NaBe3MnF9 (P-6c2)

The starting structure is that of KBe3ZnF9 (P-6c2), with Zn replaced by Mn, and K replaced by Na.

VASP relaxed the atoms and the lattice in PBE+U, with PBE PAW potentials (Be, F, Na_pv, Mn_pv), a 520 eV cutoff, Gaussian smearing of 0.05 eV, U = 3.9 eV on Mn d and 4×4×2 k-points along the computed cell's own vectors. r2SCAN was run once at that geometry, with no U, from the same starting spins. The spins are collinear and spin–orbit coupling is left out, so no moment has an orbital part. An atom's moment is the part within a sphere round it, so the atoms' moments needn't add up to the cell's. In a test, such moments on V to Ni lay typically 0.2 to 0.4 μB from measured ordered moments. In a test, a search of spin orders like the one below ended with antiparallel spins for three in four known antiferromagnets, and with parallel ones for seven in eight ferromagnets.

Computing times, on virtual CPUs of a shared Intel Xeon server
Method | k-points | Work | Runs | Total CPU time
PBE+U (VASP) | 4×4×2 | 1 cell of 28 atoms, relaxed | 3 | 49 min
r2SCAN (VASP) | 4×4×2 | 1 cell of 28 atoms, fixed geometry | 1 | 40 min
A total includes any relaxation, mostly from another method's geometry, and further runs for band edges, spin states, other properties or references, whose cells and meshes can differ.

The PBE+U formation energy is against the pure elements, each relaxed by the same method but with no U on Mn. It includes the fitted corrections of Wang et al. (2021) that the Materials Project uses: −0.462 eV for each F and −1.668 eV for each Mn. In a test on known compounds, such values lay typically 0.05 eV per atom from measured enthalpies, and over 0.18 in one case of ten. It doesn't show whether the crystal is stable against other compounds.

Property | Method and value
Net spin moment of the 28-atom cell | PBE+U gives 10.00 μB, r2SCAN gives 10.00 μB
Formation energy | PBE+U gives −3.372 eV/atom
Volume | PBE+U gives 12.90 Å³ per atom

In PBE+U the state given has parallel spins, and a gap at the computed k-points. Its spins started with sizes of 5 μB on Mn. The crystal was first relaxed from a start with parallel spins, and one other pattern of signs was then tried at that geometry. The first state is the one given. The other had antiparallel spins that cancel, and lay within 1 meV per atom of Mn of it, above or below. So small a difference leaves the true order open. The relaxation kept the symmetry of the atoms and their starting spins. Any distortions of under 0.02 Å were then averaged out.

The crystal is hexagonal, P-6c2 (No. 188), with a = 6.507 Å, c = 9.847 Å. These and the sites are of the conventional cell, and the computed one has 28 atoms.

Element | Site | Position | Spin moment in PBE+U (μB) | Spin moment in r2SCAN (μB)
Be | 6k | 0.0286, 0.2697, 1/4 | 0.00 | 0.00
F | 12l | 0.0388, 0.4052, 0.1181 | 0.02 | 0.02
F | 6k | 0.2363, 0.2110, 1/4 | 0.00 | 0.00
Na | 2e | 2/3, 1/3, 0 | 0.00 | 0.00
Mn | 2c | 1/3, 2/3, 0 | 4.70 | 4.65